Relaxed structures: Li2PbGeS4

The Li and Ge atoms of Li2PbGeS4 were arranged in different patterns on the sites that they share. All patterns used one cell of 16 atoms with 6 of these sites, and the atoms and the lattice relaxed.

Li2PbGeS4 (P-421m), unstable to distortion according to a learned potential, relaxed in r2SCAN (VASP):
{"group": "P-42_1m", "cell": {"a": 5.823, "c": 10.537}, "sites": [["Ge", "2b", 0, 0, 0.5], ["Li", "2a", 0, 0, 0], ["Li", "2c", 0, 0.5, 0.7144], ["Pb", "2c", 0, 0.5, 0.1287], ["S", "4e", 0.1733, 0.6733, 0.8935], ["S", "4e", 0.2382, 0.7382, 0.3884]]}

Li2PbGeS4 (P-421m), unstable to distortion according to a learned potential, relaxed in PBEsol (VASP):
{"group": "P-42_1m", "cell": {"a": 5.786, "c": 10.353}, "sites": [["Ge", "2b", 0, 0, 0.5], ["Li", "2a", 0, 0, 0], ["Li", "2c", 0, 0.5, 0.7082], ["Pb", "2c", 0, 0.5, 0.1317], ["S", "4e", 0.1706, 0.6706, 0.892], ["S", "4e", 0.2328, 0.7328, 0.3862]]}
